Relaxed structures: PtAu4

One point defect at a time was put into PtAu4: Au-on-Pt antisite; Au vacancy; Pt interstitial. The perfect cell has 30 atoms. Its lattice was held, and the atoms relaxed.

PtAu4 (I4/m), relaxed in r2SCAN:
{"group": "I4/m", "cell": {"a": 6.44, "c": 4.103}, "sites": [["Au", "8h", 0.1012, 0.7017, 0.5], ["Pt", "2a", 0, 0, 0]]}

PtAu4 (I4/m), relaxed in PBEsol:
{"group": "I4/m", "cell": {"a": 6.383, "c": 4.066}, "sites": [["Au", "8h", 0.101, 0.7015, 0.5], ["Pt", "2a", 0, 0, 0]]}

PtAu4 (I4/m), relaxed in r2SCAN+rVV10:
{"group": "I4/m", "cell": {"a": 6.406, "c": 4.081}, "sites": [["Au", "8h", 0.1011, 0.7016, 0.5], ["Pt", "2a", 0, 0, 0]]}

A neutral Au-on-Pt antisite in PtAu4 (I4/m), 30-atom cell, relaxed in r2SCAN:
{"group": "C2/m", "cell": {"a": 9.108, "b": 12.31, "c": 9.108, "beta": 90.0}, "sites": [["Au", "2a", 0, 0, 0], ["Au", "4i", 0.0988, 0, 0.3036], ["Au", "4i", 0.1004, 0.5, 0.7998], ["Au", "4i", 0.1964, 0.5, 0.0978], ["Au", "4i", 0.2004, 0, 0.6014], ["Au", "8j", 0.0977, 0.3335, 0.2999], ["Au", "8j", 0.0985, 0.167, 0.7986], ["Au", "8j", 0.2004, 0.3339, 0.597], ["Au", "8j", 0.201, 0.1674, 0.0991], ["Pt", "2d", 0, 0.5, 0.5], ["Pt", "4g", 0, 0.3317, 0], ["Pt", "4h", 0, 0.1674, 0.5]]}

A neutral Au-on-Pt antisite in PtAu4 (I4/m), 30-atom cell, relaxed in PBEsol:
{"group": "C2/m", "cell": {"a": 9.026, "b": 12.199, "c": 9.026, "beta": 90.0}, "sites": [["Au", "2a", 0, 0, 0], ["Au", "4i", 0.0991, 0, 0.3028], ["Au", "4i", 0.1001, 0.5, 0.7999], ["Au", "4i", 0.197, 0.5, 0.0983], ["Au", "4i", 0.2003, 0, 0.6009], ["Au", "8j", 0.0981, 0.3334, 0.3], ["Au", "8j", 0.0988, 0.167, 0.7988], ["Au", "8j", 0.2002, 0.3337, 0.5975], ["Au", "8j", 0.2009, 0.1673, 0.0993], ["Pt", "2d", 0, 0.5, 0.5], ["Pt", "4g", 0, 0.332, 0], ["Pt", "4h", 0, 0.1671, 0.5]]}

A neutral Au-on-Pt antisite in PtAu4 (I4/m), 30-atom cell, relaxed in r2SCAN+rVV10:
{"group": "C2/m", "cell": {"a": 9.059, "b": 12.244, "c": 9.059, "beta": 90.0}, "sites": [["Au", "2a", 0, 0, 0], ["Au", "4i", 0.099, 0, 0.3032], ["Au", "4i", 0.1003, 0.5, 0.7998], ["Au", "4i", 0.1967, 0.5, 0.0981], ["Au", "4i", 0.2003, 0, 0.6012], ["Au", "8j", 0.098, 0.3334, 0.3], ["Au", "8j", 0.0987, 0.167, 0.7988], ["Au", "8j", 0.2003, 0.3338, 0.5973], ["Au", "8j", 0.2009, 0.1673, 0.0993], ["Pt", "2d", 0, 0.5, 0.5], ["Pt", "4g", 0, 0.3319, 0], ["Pt", "4h", 0, 0.1672, 0.5]]}

A neutral Au vacancy in PtAu4 (I4/m), 30-atom cell, relaxed in r2SCAN:
29
Lattice="-3.2202 3.2202 -6.1548 3.2202 -3.2202 -6.1548 -6.4404 -6.4404 0" pbc="T T T"
Au -5.724 -4.543 -10.317
Au -0.656 -1.919 -10.251
Pt -3.211 -3.231 -10.242
Pt -6.434 -6.416 -8.214
Au -3.863 -5.146 -8.203
Au -1.301 -3.882 -8.189
Au -7.728 -3.84 -8.167
Au -5.187 -2.566 -8.187
Au 1.311 -2.554 -8.21
Au -2.592 -1.29 -8.182
Au -4.499 -7.085 -6.155
Au -1.848 -5.886 -6.155
Au -5.805 -4.475 -6.155
Au 0.645 -4.534 -6.155
Pt -3.246 -3.22 -6.155
Au -0.649 -1.904 -6.155
Au -4.637 -0.694 -6.155
Au -1.926 0.669 -6.155
Pt -6.434 -6.416 -4.095
Au -3.863 -5.146 -4.106
Au -1.301 -3.882 -4.12
Au -7.728 -3.84 -4.143
Au -5.187 -2.566 -4.123
Au 1.311 -2.554 -4.1
Au -2.592 -1.29 -4.127
Pt -3.211 -3.231 -2.067
Au -0.656 -1.919 -2.059
Au -5.724 -4.543 -1.992
Pt -0.002 -0.002 0

A neutral Au vacancy in PtAu4 (I4/m), 30-atom cell, relaxed in PBEsol:
29
Lattice="-3.1913 3.1913 -6.0997 3.1913 -3.1913 -6.0997 -6.3825 -6.3825 0" pbc="T T T"
Au -5.683 -4.496 -10.215
Pt -3.184 -3.204 -10.156
Au -0.648 -1.903 -10.16
Pt -6.378 -6.36 -8.138
Au -3.828 -5.1 -8.129
Au -7.658 -3.804 -8.098
Au -1.286 -3.846 -8.119
Au -5.137 -2.545 -8.114
Au 1.297 -2.533 -8.135
Au -2.567 -1.281 -8.113
Au -4.46 -7.02 -6.1
Au -1.841 -5.824 -6.1
Au 0.642 -4.491 -6.1
Au -5.757 -4.435 -6.1
Pt -9.568 -3.187 -6.1
Pt -3.212 -3.196 -6.1
Au -0.642 -1.891 -6.1
Au -4.579 -0.685 -6.1
Au -1.914 0.66 -6.1
Pt -6.378 -6.36 -4.061
Au -3.828 -5.1 -4.07
Au -7.658 -3.804 -4.101
Au -1.286 -3.846 -4.08
Au -5.137 -2.545 -4.085
Au 1.297 -2.533 -4.064
Au -2.567 -1.281 -4.086
Au -5.683 -4.496 -1.984
Pt -3.184 -3.204 -2.044
Au -0.648 -1.903 -2.039

A neutral Au vacancy in PtAu4 (I4/m), 30-atom cell, relaxed in r2SCAN+rVV10:
29
Lattice="-3.2028 3.2028 -6.1218 3.2028 -3.2028 -6.1218 -6.4055 -6.4055 0" pbc="T T T"
Au -5.696 -4.515 -10.259
Pt -3.195 -3.217 -10.191
Au -0.652 -1.909 -10.197
Pt -6.401 -6.381 -8.169
Au -3.841 -5.119 -8.156
Au 1.303 -2.54 -8.166
Au -1.291 -3.861 -8.147
Au -7.685 -3.817 -8.123
Au -5.159 -2.553 -8.142
Au -2.578 -1.285 -8.141
Au -4.477 -7.044 -6.122
Au -1.839 -5.854 -6.122
Au 0.645 -4.506 -6.122
Au -5.778 -4.446 -6.122
Pt -3.224 -3.207 -6.122
Au -0.645 -1.896 -6.122
Au -4.607 -0.691 -6.122
Au -1.921 0.662 -6.122
Pt -6.401 -6.381 -4.074
Au -3.841 -5.119 -4.087
Au -1.291 -3.861 -4.096
Au -7.685 -3.817 -4.12
Au -5.159 -2.553 -4.102
Au 1.303 -2.54 -4.077
Au -2.578 -1.285 -4.103
Pt -3.195 -3.217 -2.053
Au -5.696 -4.515 -1.985
Au -0.652 -1.909 -2.047
Pt -6.4 -6.402 0

A neutral Pt interstitial in PtAu4 (I4/m), 30-atom cell, relaxed in r2SCAN:
{"group": "C2/m", "cell": {"a": 9.108, "b": 12.31, "c": 9.108, "beta": 90.0}, "sites": [["Au", "4i", 0.0947, 0, 0.3501], ["Au", "4i", 0.1222, 0.5, 0.7833], ["Au", "4i", 0.1479, 0.5, 0.1021], ["Au", "4i", 0.215, 0, 0.6239], ["Au", "8j", 0.0824, 0.1465, 0.8124], ["Au", "8j", 0.0833, 0.3338, 0.3003], ["Au", "8j", 0.2029, 0.3341, 0.5846], ["Au", "8j", 0.2262, 0.1912, 0.1234], ["Pt", "2d", 0, 0.5, 0.5], ["Pt", "4g", 0, 0.3194, 0], ["Pt", "4h", 0, 0.1766, 0.5], ["Pt", "4i", 0.1204, 0, 0.06]]}

A neutral Pt interstitial in PtAu4 (I4/m), 30-atom cell, relaxed in PBEsol:
{"group": "C2/m", "cell": {"a": 9.026, "b": 12.199, "c": 9.026, "beta": 90.0}, "sites": [["Au", "4i", 0.0963, 0, 0.3484], ["Au", "4i", 0.1212, 0.5, 0.7846], ["Au", "4i", 0.1498, 0.5, 0.1034], ["Au", "4i", 0.2139, 0, 0.6221], ["Au", "8j", 0.0834, 0.1472, 0.8115], ["Au", "8j", 0.0848, 0.3337, 0.3008], ["Au", "8j", 0.202, 0.3335, 0.586], ["Au", "8j", 0.2253, 0.1907, 0.1226], ["Pt", "2d", 0, 0.5, 0.5], ["Pt", "4g", 0, 0.3204, 0], ["Pt", "4h", 0, 0.1755, 0.5], ["Pt", "4i", 0.1198, 0, 0.0595]]}

A neutral Pt interstitial in PtAu4 (I4/m), 30-atom cell, relaxed in r2SCAN+rVV10:
{"group": "C2/m", "cell": {"a": 9.059, "b": 12.244, "c": 9.059, "beta": 90.0}, "sites": [["Au", "4i", 0.0955, 0, 0.3491], ["Au", "4i", 0.1217, 0.5, 0.784], ["Au", "4i", 0.1488, 0.5, 0.103], ["Au", "4i", 0.2144, 0, 0.6229], ["Au", "8j", 0.083, 0.1468, 0.8119], ["Au", "8j", 0.084, 0.3337, 0.3007], ["Au", "8j", 0.2025, 0.3338, 0.5854], ["Au", "8j", 0.2257, 0.191, 0.123], ["Pt", "2d", 0, 0.5, 0.5], ["Pt", "4g", 0, 0.3199, 0], ["Pt", "4h", 0, 0.176, 0.5], ["Pt", "4i", 0.1203, 0, 0.0596]]}
